Na2CoNiF6 (C2)

The starting structure is that of K2MgCuF6 (P4/mmm), with Cu replaced by Ni, Mg replaced by Co, and K replaced by Na.

Method
VASP relaxed the atoms and the lattice in PBE+U, with PBE PAW potentials (F, Na_pv, Co, Ni_pv), a 520 eV cutoff, Gaussian smearing of 0.05 eV, U = 3.32 eV on Co d, U = 6.2 eV on Ni d and 6×6×2 k-points along the computed cell's own vectors. r2SCAN was run once at that geometry, with no U, from the same starting spins. The spins are collinear and spin–orbit coupling is left out, so no moment has an orbital part. An atom's moment is the part within a sphere round it, so the atoms' moments needn't add up to the cell's. In a test, such moments on V to Ni lay typically 0.2 to 0.4 μB from measured ordered moments. In a test, a search of spin orders like the one below ended with antiparallel spins for three in four known antiferromagnets, and with parallel ones for seven in eight ferromagnets.

Computing times, on virtual CPUs of a shared Intel Xeon server
Method | k-points | Work | Runs | Total CPU time
PBE+U (VASP) | 6×6×2 | 1 cell of 20 atoms, relaxed | 30 | 59 h
r2SCAN (VASP) | 6×6×2 | 1 cell of 20 atoms, fixed geometry | 1 | 16 h
A total includes any relaxation, mostly from another method's geometry, and further runs for band edges, spin states, other properties or references, whose cells and meshes can differ.

The PBE+U formation energy is against the pure elements, each relaxed by the same method but with no U on Co or Ni. It includes the fitted corrections of Wang et al. (2021) that the Materials Project uses: −0.462 eV for each F, −1.638 eV for each Co and −2.541 eV for each Ni. In a test on known compounds, such values lay typically 0.05 eV per atom from measured enthalpies, and over 0.18 in one case of ten. It doesn't show whether the crystal is stable against other compounds.

Structure
The crystal is monoclinic (C2). Its 20-atom cell in extended XYZ format, in Å:
20
Lattice="4.0402 0.0206 0.0065 0.0206 4.0402 -0.0065 0.0258 -0.0259 16.1197" pbc="T T T"
F 0.005 0.153 1.987
F 0.196 4.022 6.051
F 0.129 2.021 16.09
F 0.128 2.043 4.042
F 2.056 0.094 0.014
F 2.066 0.106 4.002
F 0.017 0.14 10.046
F 0.209 4.009 14.111
F 0.117 2.034 8.03
F 0.141 2.03 12.102
F 2.069 0.081 8.074
F 2.079 0.093 12.062
Na 1.992 1.579 1.983
Na 1.601 1.97 6.062
Na 2.005 1.566 10.043
Na 1.614 1.957 14.122
Co 0.033 0.01 4.022
Co 0.045 -0.003 12.082
Ni 0.049 -0.012 16.112
Ni 0.036 0.001 8.052

Spin moments in μB, in the same order of atoms:
PBE+U: 0.04 0.00 0.04 0.05 0.04 0.05 −0.04 0.00 −0.04 −0.05 −0.04 −0.05 0.00 0.00 0.00 0.00 2.81 −2.81 1.85 −1.85
r2SCAN: 0.06 0.00 0.06 0.06 0.06 0.06 −0.06 0.00 −0.06 −0.06 −0.06 −0.06 0.00 0.00 0.00 0.00 2.77 −2.77 1.78 −1.78

Results
Property | Method and value
Net spin moment of the 20-atom cell | PBE+U gives 0.00 μB, r2SCAN gives 0.00 μB
Formation energy | PBE+U gives −2.566 eV/atom
Volume | PBE+U gives 13.16 Å³ per atom

In PBE+U the state given has antiparallel spins that cancel, and a gap at the computed k-points. Its spins started with sizes of 4 μB on Co and 3 μB on Ni. The cell was doubled to hold this order. The crystal was first relaxed from a start with parallel spins, and two other patterns of signs were then tried at that geometry. The lower lay 11 meV per atom of Co or Ni below the first state, so it was relaxed in its turn and was taken further. The first had parallel spins, with a net moment of 10.00 μB for this cell. An order that wasn't tried may lie lower. While the symmetry was kept, the lowest of these states had partly filled d levels and no gap. So it was relaxed again with no symmetry, which lets the d orbitals fill otherwise. That lowered it by 88 meV per atom, and gave the structure and values here. The orders weren't compared again. Any distortions of under 0.02 Å were then averaged out. The crystal started in the space group P4/mmm and ended in C2. That change may belong to this one state at 0 K, and need not be seen in a sample.